Relaxed structures: Ti3Ta3Ge4

One point defect at a time was put into Ti3Ta3Ge4: Ti vacancy (site 1 of 2); Ge-on-Ta antisite (6-fold site). The perfect cell has 30 atoms. Its lattice was held, and the atoms relaxed.

A neutral Ti vacancy (site 1 of 2) in Ti3Ta3Ge4 (C2), 30-atom cell, relaxed in r2SCAN:
{"group": "C2", "cell": {"a": 11.846, "b": 9.642, "c": 10.182, "beta": 123.76}, "sites": [["Ge", "2b", 0, 0.0407, 0.5], ["Ge", "2b", 0, 0.3018, 0.5], ["Ge", "4c", 0.0447, 0.6634, 0.4133], ["Ge", "4c", 0.1151, 0.1611, 0.2452], ["Ge", "4c", 0.1463, 0.8151, 0.1466], ["Ge", "4c", 0.1687, 0.5493, 0.1703], ["Ge", "4c", 0.2015, 0.1595, 0.072], ["Ta", "2a", 0, 0.351, 0], ["Ta", "4c", 0.0832, 0.9157, 0.337], ["Ta", "4c", 0.0841, 0.4162, 0.3311], ["Ta", "4c", 0.1684, 0.8376, 0.6701], ["Ta", "4c", 0.2454, 0.4145, 0.0009], ["Ti", "4c", 0.0593, 0.6688, 0.8846], ["Ti", "4c", 0.1114, 0.1692, 0.7779], ["Ti", "4c", 0.1709, 0.496, 0.671], ["Ti", "4c", 0.2229, 0.1705, 0.5499]]}

A neutral Ti vacancy (site 1 of 2) in Ti3Ta3Ge4 (C2), 30-atom cell, relaxed in PBEsol:
{"group": "C2", "cell": {"a": 11.773, "b": 9.614, "c": 10.142, "beta": 124.21}, "sites": [["Ge", "2b", 0, 0.0408, 0.5], ["Ge", "2b", 0, 0.3024, 0.5], ["Ge", "4c", 0.0449, 0.6628, 0.4132], ["Ge", "4c", 0.1139, 0.16, 0.2446], ["Ge", "4c", 0.1436, 0.8172, 0.144], ["Ge", "4c", 0.1688, 0.5497, 0.1706], ["Ge", "4c", 0.2004, 0.1586, 0.0707], ["Ta", "2a", 0, 0.3506, 0], ["Ta", "4c", 0.0832, 0.9154, 0.3375], ["Ta", "4c", 0.0841, 0.416, 0.3311], ["Ta", "4c", 0.1687, 0.8369, 0.67], ["Ta", "4c", 0.2456, 0.4143, 0.0015], ["Ti", "4c", 0.0599, 0.6679, 0.8847], ["Ti", "4c", 0.1119, 0.1705, 0.7775], ["Ti", "4c", 0.1711, 0.496, 0.671], ["Ti", "4c", 0.2227, 0.1712, 0.5501]]}

A neutral Ge-on-Ta antisite (6-fold site) in Ti3Ta3Ge4 (C2), 30-atom cell, relaxed in r2SCAN:
30
Lattice="3.4952 4.7818 4.8209 3.4952 4.7818 -4.8209 -6.9904 4.7818 -4.8209" pbc="T T T"
Ge -1.762 8.333 -8.091
Ta 0.017 9.564 -6.397
Ta -5.172 7.247 -5.64
Ta -1.79 7.234 -5.643
Ti -3.484 4.815 -4.84
Ge 1.748 9.564 -4.427
Ge -1.626 9.556 -4.343
Ge -1.75 3.502 -3.265
Ge 1.759 3.507 -3.276
Ge 1.762 6.012 -3.27
Ge -5.254 6.056 -3.276
Ge -1.746 6.062 -3.265
Ti 0.029 7.91 -3.18
Ti 3.467 7.924 -3.214
Ti -3.491 7.952 -3.163
Ti 0.028 11.204 -3.214
Ge -1.722 9.588 -1.895
Ge 1.748 9.564 -1.913
Ta -0.017 4.781 -1.577
Ge 3.495 4.782 -1.099
Ta -1.769 2.408 -0.818
Ta 1.79 7.112 -0.822
Ta 5.172 7.098 -0.819
Ta -1.726 7.156 -0.818
Ti 3.484 9.531 -0.019
Ge 1.626 4.789 0.478
Ti -0.029 6.435 1.64
Ti 3.491 6.393 1.658
Ge 1.722 4.757 2.926
Ti 3.495 4.782 4.735

A neutral Ge-on-Ta antisite (6-fold site) in Ti3Ta3Ge4 (C2), 30-atom cell, relaxed in PBEsol:
30
Lattice="3.4512 4.7684 4.8068 3.4512 4.7684 -4.8068 -6.9024 4.7683 -4.8068" pbc="T T T"
Ge -1.732 8.286 -8.059
Ta 0.009 9.534 -6.358
Ta -5.115 7.217 -5.615
Ta -1.765 7.203 -5.617
Ta 1.709 7.17 -5.612
Ti -3.442 4.797 -4.809
Ge 1.726 9.537 -4.404
Ge -1.681 9.528 -4.349
Ge 1.731 3.49 -3.258
Ge -5.182 6.047 -3.258
Ge 1.732 6.019 -3.252
Ge -1.728 3.491 -3.242
Ge -1.723 6.046 -3.242
Ti 0.016 7.909 -3.172
Ti 3.435 7.925 -3.205
Ti 0.016 11.148 -3.205
Ti -3.445 7.93 -3.137
Ge 1.726 9.537 -1.894
Ge -1.7 9.558 -1.883
Ta -0.009 4.771 -1.551
Ge 3.451 4.768 -1.342
Ta -1.708 7.135 -0.806
Ta 1.765 7.102 -0.81
Ta 5.115 7.088 -0.808
Ti 3.442 9.508 -0.002
Ge 1.681 4.777 0.457
Ti -0.016 6.396 1.634
Ti 3.445 6.375 1.67
Ge 1.7 4.747 2.924
Ti 3.451 4.768 4.743
